Crystal record: Pt6Ag5Au (I4/mmm)

This crystal was built from PtAu (P4/mmm; itself made from Pt by substitution) by replacing 83.3% of the Au by Ag in an ordered pattern.

How was it computed?
Structure relaxed by PBEsol in the program VASP. Relaxed separately: the machine-learned potential PET-OMat-S.

Computing times, on virtual CPUs of a shared server
Method | k-points | One run
PBEsol (VASP) | 7×7×7 | 2.6 min on 4 CPUs
PET-OMat-S | n/a | under 1 s on 1 CPU
One run is the wall time to compute the 12-atom cell from scratch, at fixed geometry with those k-points, plus any analysis of its bands, orbitals and charges, which differs between methods.

The density of states is a broadened average over interpolated bands, and can be 20% or more from the value at the Fermi level itself. The orbitals' densities at the program's own Fermi level add up to more than the PBEsol density of states. Two such values in three are over 10% too low, and some by half. In a related crystal, the density of states within 0.4 eV of E_F still moved on a denser k-mesh.

Where are the atoms?
The crystal is tetragonal (I4/mmm). Its primitive cell in fractional coordinates:
a, b, c = 3.936, 3.936, 12.514 Å; α, β, γ = 99.05°, 99.05°, 90°
Pt 0 0 0
Pt 0.5 0.5 0
Pt 0.0793 0.5793 0.1586
Pt 0.5795 0.0795 0.159
Pt 0.4207 0.9207 0.8414
Pt 0.9205 0.4205 0.841
Ag 0.1635 0.1635 0.327
Ag 0.6635 0.6635 0.327
Ag 0.25 0.75 0.5
Ag 0.3365 0.3365 0.673
Ag 0.8365 0.8365 0.673
Au 0.75 0.25 0.5

What does the calculation predict?
Method | Formation energy (eV/atom) | Volume per atom (Å³) | Bulk modulus (GPa) | Density of states within 0.4 eV of E_F (states/eV per atom)
PBEsol | −0.007 | 15.75 | n/a | 0.75
PET-OMat-S | −0.019 | 16.56 | 144 | n/a

It has no band gap in PBEsol, and the states at the Fermi level are mainly Pt d.

What is known of its stability?
At 0 K, PET-OMat-S finds no imaginary vibration in a supercell of 48 atoms. Its PBEsol energy of mixing from PtAu and PtAg in the P4/mmm structure is −15 meV/atom.